Relaxed structures: In6GaPAs6

One point defect at a time was put into In6GaPAs6: Ga-on-As antisite (site 3 of 6); In vacancy (site 4 of 6). The perfect cell has 42 atoms. Its lattice was held, and the atoms relaxed.

In6GaPAs6 (P1), relaxed in r2SCAN:
42
Lattice="0 7.3725 0 -6.3848 -3.6862 0 2.1283 1.2287 24.3634" pbc="T T T"
As -4.257 0 0.072
As 0 0 0.072
As -2.128 3.686 0.072
In -4.257 -0.001 2.71
In 0 -0.001 2.71
In -2.129 3.685 2.71
As -4.257 -2.458 3.627
As -2.129 1.228 3.627
As 0 4.915 3.627
In -4.256 -2.457 6.265
In -2.128 1.229 6.265
In 0 4.916 6.265
As -2.128 -1.228 7.174
As -4.256 2.459 7.174
As 0 2.459 7.174
Ga -4.256 2.457 9.628
Ga 0 2.457 9.628
Ga -2.128 6.143 9.628
P -4.256 0 10.28
P 0 0 10.28
P -2.128 3.686 10.28
In -4.256 0 12.846
In 0.001 0 12.846
In -2.128 3.686 12.846
As -4.256 -2.457 13.769
As -2.128 1.229 13.769
As 0.001 4.916 13.769
In -4.257 -2.458 16.403
In -2.128 1.229 16.403
In 0 4.915 16.403
As -2.128 -1.228 17.323
As -4.257 2.458 17.323
As 0 2.458 17.323
In -2.129 -1.229 19.959
In -4.257 2.457 19.959
In 0 2.457 19.959
As -4.257 0 20.88
As 0 0 20.88
As -2.129 3.686 20.88
In -4.257 0 23.516
In 0 0 23.516
In -2.128 3.686 23.516

In6GaPAs6 (started in P1), relaxed in PBEsol (doubtful: it relaxed to a cell whose proportions differ from the given one's by over 8%):
{"group": "Cm", "cell": {"a": 7.344, "b": 4.24, "c": 24.419, "beta": 95.75}, "sites": [["As", "2a", 0.001, 0, 0.0031], ["As", "2a", 0.0703, 0.5, 0.711], ["As", "2a", 0.2163, 0.5, 0.1491], ["As", "2a", 0.2857, 0, 0.857], ["As", "2a", 0.355, 0.5, 0.565], ["As", "2a", 0.4317, 0, 0.2947], ["Ga", "2a", 0.4651, 0, 0.3957], ["In", "2a", 0.037, 0, 0.1113], ["In", "2a", 0.1063, 0.5, 0.8191], ["In", "2a", 0.1756, 0, 0.5268], ["In", "2a", 0.2525, 0.5, 0.2573], ["In", "2a", 0.3217, 0, 0.9652], ["In", "2a", 0.3909, 0.5, 0.673], ["P", "2a", 0.1406, 0, 0.4218]]}

A neutral Ga-on-As antisite (site 3 of 6) in In6GaPAs6 (P1), 42-atom cell, relaxed in r2SCAN:
42
Lattice="0 7.3725 0 -6.3848 -3.6862 0 2.1283 1.2287 24.3634" pbc="T T T"
As -4.259 -0.021 0.106
As -2.143 3.69 0.103
As 0.009 7.375 0.102
In -4.257 -0.006 2.731
In 0.002 0 2.728
In -2.132 3.687 2.728
As -2.129 1.229 3.632
As -4.257 4.913 3.643
As 0 4.914 3.632
In -4.257 -2.456 6.268
In -2.127 1.233 6.259
In 0.002 4.917 6.259
As -2.126 -1.225 7.156
As -4.255 2.459 7.162
As 0 2.461 7.162
Ga -2.126 -1.225 9.601
Ga -4.254 2.46 9.608
Ga 0.002 2.461 9.608
P -4.251 0.002 10.239
P 0.002 0.004 10.24
P -2.126 3.694 10.236
In -4.232 -0.002 12.796
In -0.013 -0.002 12.797
In -2.123 3.716 12.791
As -4.264 -2.457 13.724
As -2.123 1.259 13.717
As 0.021 4.914 13.717
In -4.217 -2.43 16.347
In -2.128 1.169 16.338
In -0.05 4.949 16.338
As -4.266 2.46 17.318
As 0.004 2.468 17.318
Ga -2.12 -1.224 17.472
In -4.262 2.447 19.989
In -0.003 2.45 19.99
In -2.136 6.121 20.027
As -4.269 -0.004 20.933
As -2.133 3.66 20.94
As 0.002 7.368 20.928
In -4.276 0.005 23.558
In -2.131 3.66 23.563
In 0.013 7.377 23.554

A neutral Ga-on-As antisite (site 3 of 6) in In6GaPAs6 (P1), 42-atom cell, relaxed in PBEsol (doubtful: it relaxed to a cell whose proportions differ from the given one's by over 8%):
42
Lattice="-0.0003 7.3443 0.0001 -6.3605 -3.6719 0.0001 2.1197 1.2242 24.2963" pbc="T T T"
As -4.241 -0.021 0.104
As -6.349 3.677 0.1
As -2.136 3.679 0.101
In -4.24 -0.005 2.723
In 0.002 0.001 2.72
In -2.124 3.674 2.72
As -2.12 1.225 3.622
As -4.241 4.896 3.635
As 0 4.897 3.622
In -2.12 1.228 6.243
In 0.001 4.898 6.243
In -4.242 -2.447 6.254
As -2.118 -1.22 7.14
As -4.24 2.449 7.147
As -0.001 2.452 7.147
Ga -2.119 -1.222 9.588
Ga -4.239 2.449 9.596
Ga 0.001 2.451 9.595
P -4.236 0.001 10.212
P 0.001 0.003 10.211
P -2.119 3.678 10.208
In -4.215 -0.007 12.759
In -0.016 -0.004 12.758
In -2.118 3.701 12.753
As -4.25 -2.451 13.689
As -2.115 1.252 13.681
As 0.02 4.892 13.676
In -4.194 -2.421 16.305
In -2.114 1.161 16.295
In -0.056 4.936 16.288
As -4.25 2.445 17.263
As 0.006 2.463 17.263
Ga -2.114 6.123 17.431
In -4.247 2.439 19.921
In -0.004 2.443 19.921
In -2.13 6.102 19.982
As -4.255 -0.001 20.873
As -2.126 3.647 20.877
As 0.004 7.344 20.865
In -4.26 0.008 23.491
In -2.123 3.646 23.494
In 0.014 7.352 23.485

A neutral In vacancy (site 4 of 6) in In6GaPAs6 (P1), 42-atom cell, spin-polarized, relaxed in r2SCAN:
41
Lattice="0 7.3725 0 -6.3848 -3.6862 0 2.1283 1.2287 24.3634" pbc="T T T"
As -4.255 -0.001 0.078
As -0.003 -0.001 0.081
As -2.129 3.69 0.078
In -4.256 -0.001 2.727
In -0.002 -0.002 2.73
In -2.129 3.688 2.726
As -4.257 -2.457 3.66
As -2.13 1.231 3.66
As 0.001 4.913 3.661
In -2.13 1.229 6.315
In -4.256 4.915 6.315
In 0 4.912 6.315
As -4.261 2.459 7.235
As 0 2.451 7.234
As -2.124 6.145 7.234
Ga -4.231 2.439 9.716
Ga 0.001 2.483 9.715
Ga -2.152 6.125 9.716
P 0.001 7.369 10.233
P -4.256 -0.003 10.37
P -2.126 3.683 10.37
In -4.259 0.004 12.978
In -2.12 3.68 12.978
As -1.881 1.08 13.664
As -4.487 4.775 13.672
As 0.001 5.223 13.651
In -4.272 -2.466 16.287
In -2.119 1.222 16.276
In -0.001 4.933 16.264
As -2.135 -1.232 17.272
As -4.251 2.452 17.274
As -0.004 2.472 17.269
In -2.136 -1.233 19.9
In -4.251 2.452 19.902
In -0.002 2.468 19.897
As -0.001 0.002 20.844
As -4.258 -0.001 20.866
As -2.13 3.687 20.866
In -4.257 -0.001 23.504
In 0 0.001 23.488
In -2.129 3.686 23.504

A neutral In vacancy (site 4 of 6) in In6GaPAs6 (P1), 42-atom cell, spin-polarized, relaxed in PBEsol (doubtful):
41
Lattice="-0.0003 7.3443 0.0001 -6.3605 -3.6719 0.0001 2.1197 1.2242 24.2963" pbc="T T T"
As -4.235 -0.005 0.073
As -2.119 3.673 0.072
As -0.003 7.339 0.079
In -4.238 -0.001 2.726
In -2.119 3.674 2.727
In 0.001 7.344 2.736
As -4.237 -2.446 3.677
As -2.122 1.227 3.677
As 0.002 4.892 3.678
In -4.235 -2.442 6.341
In -2.121 1.232 6.34
In 0.003 4.899 6.342
As -2.108 -1.211 7.269
As 0.002 2.442 7.271
As -4.247 2.46 7.274
Ga -2.092 -1.193 9.775
Ga 0 2.431 9.777
Ga -4.27 2.479 9.779
P -4.241 0.015 10.345
P -2.12 3.691 10.343
P -0.002 0.019 10.468
In -4.252 -0.01 12.942
In -2.125 3.701 12.939
As -4.587 -2.643 13.539
As -1.822 1.062 13.543
As 0.003 5.282 13.544
In -2.094 1.193 16.171
In -4.258 4.868 16.159
In 0.001 4.899 16.16
As -4.227 2.425 17.162
As 0.005 2.447 17.168
As -2.132 6.094 17.165
In -4.229 2.435 19.797
In 0.001 2.45 19.801
In -2.128 6.106 19.798
As -4.239 -0.008 20.777
As -2.12 3.665 20.778
As 0.002 7.335 20.75
In -4.239 -0.004 23.421
In -2.12 3.67 23.421
In 0.003 7.342 23.399
